Relaxed structures: Au3Ag6In2

In Au3Ag6In2, every Au atom was replaced by Ni or Cu. Each began in the structure of Au3Ag6In2, and the atoms and the lattice relaxed within its symmetry.

Au3Ag6In2 (C2/m), relaxed in PBEsol:
{"group": "C2/m", "cell": {"a": 9.05, "b": 4.188, "c": 10.575, "beta": 106.31}, "sites": [["Ag", "4i", 0.0479, 0.5, 0.8227], ["Ag", "4i", 0.1348, 0.5, 0.4541], ["Ag", "4i", 0.2267, 0.5, 0.089], ["Au", "2a", 0, 0, 0], ["Au", "4i", 0.0909, 0, 0.6375], ["In", "4i", 0.1819, 0, 0.2723]]}

Au3Ag6In2 (C2/m), relaxed in r2SCAN+rVV10:
{"group": "C2/m", "cell": {"a": 9.039, "b": 4.219, "c": 10.67, "beta": 106.7}, "sites": [["Ag", "4i", 0.048, 0.5, 0.8224], ["Ag", "4i", 0.1348, 0.5, 0.4541], ["Ag", "4i", 0.2263, 0.5, 0.0887], ["Au", "2a", 0, 0, 0], ["Au", "4i", 0.0918, 0, 0.6381], ["In", "4i", 0.1813, 0, 0.2721]]}

Au3Ag6In2 (C2/m), relaxed in HSE06:
{"group": "C2/m", "cell": {"a": 9.101, "b": 4.283, "c": 10.79, "beta": 106.93}, "sites": [["Ag", "4i", 0.0477, 0.5, 0.8221], ["Ag", "4i", 0.1349, 0.5, 0.4542], ["Ag", "4i", 0.2263, 0.5, 0.0893], ["Au", "2a", 0, 0, 0], ["Au", "4i", 0.0916, 0, 0.6376], ["In", "4i", 0.1811, 0, 0.2717]]}

Au3Ag6In2 (C2/m), relaxed in HSE12s+SOC:
{"group": "C2/m", "cell": {"a": 9.078, "b": 4.29, "c": 10.801, "beta": 107.14}, "sites": [["Ag", "4i", 0.0477, 0.5, 0.822], ["Ag", "4i", 0.1347, 0.5, 0.4542], ["Ag", "4i", 0.2265, 0.5, 0.0894], ["Au", "2a", 0, 0, 0], ["Au", "4i", 0.0918, 0, 0.6374], ["In", "4i", 0.1809, 0, 0.2716]]}

Ni3Ag6In2 (C2/m), relaxed in r2SCAN+rVV10:
{"group": "C2/m", "cell": {"a": 8.698, "b": 4.031, "c": 10.251, "beta": 106.73}, "sites": [["Ag", "4i", 0.0441, 0.5, 0.822], ["Ag", "4i", 0.1313, 0.5, 0.4557], ["Ag", "4i", 0.2299, 0.5, 0.0903], ["In", "4i", 0.1845, 0, 0.2746], ["Ni", "2a", 0, 0, 0], ["Ni", "4i", 0.0869, 0, 0.6313]]}

Ni3Ag6In2 (C2/m), relaxed in HSE06:
{"group": "C2/m", "cell": {"a": 8.728, "b": 4.082, "c": 10.429, "beta": 107.21}, "sites": [["Ag", "4i", 0.0435, 0.5, 0.8219], ["Ag", "4i", 0.1307, 0.5, 0.4552], ["Ag", "4i", 0.2292, 0.5, 0.0895], ["In", "4i", 0.1851, 0, 0.275], ["Ni", "2a", 0, 0, 0], ["Ni", "4i", 0.091, 0, 0.6368]]}

Ni3Ag6In2 (C2/m), relaxed in HSE12s+SOC:
{"group": "C2/m", "cell": {"a": 8.705, "b": 4.083, "c": 10.49, "beta": 107.5}, "sites": [["Ag", "4i", 0.0432, 0.5, 0.8218], ["Ag", "4i", 0.1303, 0.5, 0.4547], ["Ag", "4i", 0.2288, 0.5, 0.089], ["In", "4i", 0.1856, 0, 0.2752], ["Ni", "2a", 0, 0, 0], ["Ni", "4i", 0.0933, 0, 0.6392]]}

Cu3Ag6In2 (C2/m), relaxed in PBEsol:
{"group": "C2/m", "cell": {"a": 9.143, "b": 3.872, "c": 10.307, "beta": 104.64}, "sites": [["Ag", "4i", 0.0482, 0.5, 0.8186], ["Ag", "4i", 0.1315, 0.5, 0.4583], ["Ag", "4i", 0.2211, 0.5, 0.0868], ["Cu", "2a", 0, 0, 0], ["Cu", "4i", 0.0838, 0, 0.6304], ["In", "4i", 0.1839, 0, 0.2747]]}

Cu3Ag6In2 (C2/m), relaxed in r2SCAN+rVV10:
{"group": "C2/m", "cell": {"a": 9.166, "b": 3.884, "c": 10.353, "beta": 104.74}, "sites": [["Ag", "4i", 0.0485, 0.5, 0.8184], ["Ag", "4i", 0.1313, 0.5, 0.4584], ["Ag", "4i", 0.2208, 0.5, 0.0868], ["Cu", "2a", 0, 0, 0], ["Cu", "4i", 0.0843, 0, 0.6306], ["In", "4i", 0.1834, 0, 0.2746]]}

Cu3Ag6In2 (C2/m), relaxed in HSE06:
{"group": "C2/m", "cell": {"a": 9.351, "b": 3.917, "c": 10.513, "beta": 104.51}, "sites": [["Ag", "4i", 0.049, 0.5, 0.8176], ["Ag", "4i", 0.1316, 0.5, 0.459], ["Ag", "4i", 0.2194, 0.5, 0.0862], ["Cu", "2a", 0, 0, 0], ["Cu", "4i", 0.0845, 0, 0.6316], ["In", "4i", 0.1831, 0, 0.2746]]}

Cu3Ag6In2 (C2/m), relaxed in HSE12s+SOC:
{"group": "C2/m", "cell": {"a": 9.374, "b": 3.925, "c": 10.539, "beta": 104.53}, "sites": [["Ag", "4i", 0.0488, 0.5, 0.8174], ["Ag", "4i", 0.1318, 0.5, 0.4591], ["Ag", "4i", 0.2197, 0.5, 0.0863], ["Cu", "2a", 0, 0, 0], ["Cu", "4i", 0.0848, 0, 0.6321], ["In", "4i", 0.183, 0, 0.2744]]}

Cu3Ag6In2 (C2/m), held on the lattice of Au3Ag6In2, relaxed in r2SCAN:
{"group": "C2/m", "cell": {"a": 9.091, "b": 4.249, "c": 10.743, "beta": 106.75}, "sites": [["Ag", "4i", 0.0463, 0.5, 0.8214], ["Ag", "4i", 0.1322, 0.5, 0.4548], ["Ag", "4i", 0.2271, 0.5, 0.0889], ["Cu", "2a", 0, 0, 0], ["Cu", "4i", 0.083, 0, 0.6238], ["In", "4i", 0.1819, 0, 0.2728]]}

Cu3Ag6In2 (C2/m), held on the lattice of Au3Ag6In2, relaxed in PBEsol:
{"group": "C2/m", "cell": {"a": 9.051, "b": 4.188, "c": 10.574, "beta": 106.3}, "sites": [["Ag", "4i", 0.0458, 0.5, 0.8215], ["Ag", "4i", 0.1323, 0.5, 0.455], ["Ag", "4i", 0.228, 0.5, 0.0892], ["Cu", "2a", 0, 0, 0], ["Cu", "4i", 0.0829, 0, 0.6252], ["In", "4i", 0.1828, 0, 0.2729]]}

Cu3Ag6In2 (C2/m), held on the lattice of Au3Ag6In2, relaxed in r2SCAN+rVV10:
{"group": "C2/m", "cell": {"a": 9.037, "b": 4.22, "c": 10.669, "beta": 106.68}, "sites": [["Ag", "4i", 0.046, 0.5, 0.8213], ["Ag", "4i", 0.1323, 0.5, 0.4548], ["Ag", "4i", 0.2276, 0.5, 0.0891], ["Cu", "2a", 0, 0, 0], ["Cu", "4i", 0.0835, 0, 0.625], ["In", "4i", 0.1822, 0, 0.2728]]}

Cu3Ag6In2 (C2/m), held on the lattice of Au3Ag6In2, relaxed in HSE06:
{"group": "C2/m", "cell": {"a": 9.104, "b": 4.282, "c": 10.79, "beta": 106.94}, "sites": [["Ag", "4i", 0.0469, 0.5, 0.8194], ["Ag", "4i", 0.1333, 0.5, 0.4552], ["Ag", "4i", 0.2259, 0.5, 0.0892], ["Cu", "2a", 0, 0, 0], ["Cu", "4i", 0.086, 0, 0.628], ["In", "4i", 0.1804, 0, 0.2725]]}

Cu3Ag6In2 (C2/m), held on the lattice of Au3Ag6In2, relaxed in HSE12s+SOC:
{"group": "C2/m", "cell": {"a": 9.08, "b": 4.288, "c": 10.802, "beta": 107.14}, "sites": [["Ag", "4i", 0.0471, 0.5, 0.8188], ["Ag", "4i", 0.1336, 0.5, 0.4553], ["Ag", "4i", 0.2256, 0.5, 0.0893], ["Cu", "2a", 0, 0, 0], ["Cu", "4i", 0.0872, 0, 0.6295], ["In", "4i", 0.1799, 0, 0.2724]]}
